Relaxed structures: CdSnP2

In CdSnP2, a fraction x of the Cd atoms was replaced by Mg. Every composition used one cell of 8 atoms with 2 of these sites, and the atoms and the lattice relaxed.

MgCdSn2P4 (I-4), relaxed in HSE06 (our DFT code):
{"group": "I-4", "cell": {"a": 5.915, "c": 11.522}, "sites": [["Cd", "2a", 0, 0, 0], ["Mg", "2c", 0, 0.5, 0.25], ["P", "8g", 0.243, 0.753, 0.6265], ["Sn", "2b", 0, 0, 0.5], ["Sn", "2d", 0, 0.5, 0.75]]}

MgCdSn2P4 (I-4), relaxed in vdW-DF3-opt1 (Quantum ESPRESSO):
{"group": "I-4", "cell": {"a": 5.9, "c": 11.539}, "sites": [["Cd", "2a", 0, 0, 0], ["Mg", "2c", 0, 0.5, 0.25], ["P", "8g", 0.2471, 0.2472, 0.3736], ["Sn", "2b", 0, 0, 0.5], ["Sn", "2d", 0, 0.5, 0.75]]}

MgCdSn2P4 (I-4), relaxed in r2SCAN+SOC (our DFT code):
{"group": "I-4", "cell": {"a": 5.916, "c": 11.537}, "sites": [["Cd", "2a", 0, 0, 0], ["Mg", "2c", 0, 0.5, 0.25], ["P", "8g", 0.2442, 0.7528, 0.6264], ["Sn", "2b", 0, 0, 0.5], ["Sn", "2d", 0, 0.5, 0.75]]}

MgCdSn2P4 (I-4), relaxed in HISS (our DFT code):
{"group": "I-4", "cell": {"a": 5.887, "c": 11.453}, "sites": [["Cd", "2a", 0, 0, 0], ["Mg", "2c", 0, 0.5, 0.25], ["P", "8g", 0.2415, 0.7526, 0.6263], ["Sn", "2b", 0, 0, 0.5], ["Sn", "2d", 0, 0.5, 0.75]]}

MgCdSn2P4 (I-4), relaxed in optB88-vdW (SIESTA):
{"group": "I-4", "cell": {"a": 5.985, "c": 11.745}, "sites": [["Cd", "2a", 0, 0, 0], ["Mg", "2c", 0, 0.5, 0.25], ["P", "8g", 0.2467, 0.2491, 0.3735], ["Sn", "2b", 0, 0, 0.5], ["Sn", "2d", 0, 0.5, 0.75]]}

MgSnP2 (I-42d), relaxed in HSE06 (our DFT code):
{"group": "I-42d", "cell": {"a": 5.895, "c": 11.477}, "sites": [["Mg", "4a", 0, 0, 0], ["P", "8d", 0.2453, 0.75, 0.625], ["Sn", "4b", 0, 0, 0.5]]}

MgSnP2 (I-42d), relaxed in HISS (our DFT code):
{"group": "I-42d", "cell": {"a": 5.873, "c": 11.409}, "sites": [["Mg", "4a", 0, 0, 0], ["P", "8d", 0.2434, 0.75, 0.625], ["Sn", "4b", 0, 0, 0.5]]}

MgSnP2 (I-42d), relaxed in optB88-vdW (SIESTA):
{"group": "I-42d", "cell": {"a": 5.961, "c": 11.714}, "sites": [["Mg", "4a", 0, 0, 0], ["P", "8d", 0.2483, 0.75, 0.125], ["Sn", "4b", 0, 0, 0.5]]}
